Relaxed structures: Si2GeN4

In Si2GeN4, a fraction x of the Ge atoms was replaced by Zr. Every composition used one cell of 14 atoms with 2 of these sites, and the atoms and the lattice relaxed.

Si2GeN4 (I-42d), relaxed in PBE (VASP):
{"group": "I-42d", "cell": {"a": 6.584, "c": 6.68}, "sites": [["Ge", "4a", 0, 0, 0], ["N", "16e", 0.0362, 0.2292, 0.8396], ["Si", "8d", 0.1165, 0.75, 0.625]]}

ZrSi2N4 (I-42d), relaxed in PBE (VASP):
{"group": "I-42d", "cell": {"a": 7.15, "c": 5.866}, "sites": [["N", "16e", 0.0469, 0.2228, 0.3728], ["Si", "8d", 0.088, 0.75, 0.625], ["Zr", "4a", 0, 0, 0]]}
